Crystal record: PbSnO2Br2 (P4mm)

The starting structure is that of BiOCl (P4/nmm), with Cl replaced by Br and Bi replaced by equal parts of Pb and Sn in one ordered arrangement.

Method
VASP relaxed the cell in r2SCAN+rVV10, with PBE PAW potentials (O, Br, Sn_d, Pb_d), a 520 eV cutoff, Gaussian smearing of 0.1 eV.

Computing times, on virtual CPUs of a shared Intel Xeon server
Method | k-points | One run
r2SCAN+rVV10 (VASP) | 9×9×4 | 4.2 min on 1 CPU
SCAN (VASP) | 9×9×4 | 5.3 min on 1 CPU
HSE06 (VASP) | 5×5×2 | 3.9 min on 12 CPUs
One run is the wall time to compute the 6-atom cell from scratch, at fixed geometry with those k-points, plus any analysis of its bands, orbitals and charges, which differs between methods.

A machine-learned potential finds that this structure, once disturbed, distorts and gains at least 147 meV per atom. The formation energy's elemental references include the Br2 molecule. The density of states is a broadened average over interpolated bands, and can be 20% or more from the value at the Fermi level itself.

Structure
The crystal is tetragonal (P4mm). Its primitive cell in fractional coordinates:
a, b, c = 3.786, 3.786, 8.536 Å; α, β, γ = 90°, 90°, 90°
O 0 0.5 0.9773
O 0.5 0 0.9773
Br 0.5 0.5 0.6644
Br 0 0 0.3486
Sn 0 0 0.8712
Pb 0.5 0.5 0.161

Properties
Property | r2SCAN+rVV10
Formation energy (eV/atom) | −1.219
Volume per atom (Å³) | 20.39
Density of states at E_F (states/eV per atom) | 0.46

It has no band gap in r2SCAN+rVV10, and the states at the Fermi level are mainly Br p, Pb s and O p.